Relaxed structures: ZnAl2

In strained ZnAl2, one Zn atom in 9 was replaced by Mg, Ni or Ga. All runs used one cell of 27 atoms, in which the atoms and the lattice normal to the strained plane relaxed.

ZnAl2 (P-3m1), under -3% of biaxial strain in the (0001) plane ({111} on the underlying cubic axes), relaxed in PBE (VASP):
{"group": "P-3m1", "cell": {"a": 2.741, "c": 7.172}, "sites": [["Al", "2d", "1/3", "2/3", 0.168], ["Zn", "1b", 0, 0, 0.5]]}

Mg substituting for Zn in ZnAl2 (P-3m1), under -3% of biaxial strain in the (0001) plane ({111} on the underlying cubic axes), 1 in 9, relaxed in PBE (VASP):
{"group": "R-3m", "cell": {"a": 8.223, "c": 21.661}, "sites": [["Al", "18h", 0.1099, 0.5549, 0.5544], ["Al", "18h", 0.1103, 0.5551, 0.8893], ["Al", "18h", 0.111, 0.5555, 0.223], ["Mg", "3a", 0, 0, 0], ["Zn", "6c", 0, 0, 0.3326], ["Zn", "18f", 0, 0.3367, 0]]}

Ni substituting for Zn in ZnAl2 (P-3m1), under -3% of biaxial strain in the (0001) plane ({111} on the underlying cubic axes), 1 in 9, relaxed in PBE (VASP):
{"group": "R-3m", "cell": {"a": 8.223, "c": 21.16}, "sites": [["Al", "18h", 0.1099, 0.2197, 0.8949], ["Al", "18h", 0.1106, 0.2213, 0.5555], ["Al", "18h", 0.1106, 0.2213, 0.2206], ["Ni", "3a", 0, 0, 0], ["Zn", "6c", 0, 0, 0.3348], ["Zn", "18f", 0, 0.3314, 0]]}

Ga substituting for Zn in ZnAl2 (P-3m1), under -3% of biaxial strain in the (0001) plane ({111} on the underlying cubic axes), 1 in 9, relaxed in PBE (VASP):
{"group": "R-3m", "cell": {"a": 8.223, "c": 21.463}, "sites": [["Al", "18h", 0.1104, 0.5552, 0.5551], ["Al", "18h", 0.111, 0.5555, 0.2228], ["Al", "18h", 0.1111, 0.2222, 0.2229], ["Ga", "3a", 0, 0, 0], ["Zn", "6c", 0, 0, 0.333], ["Zn", "18f", 0, 0.3358, 0]]}
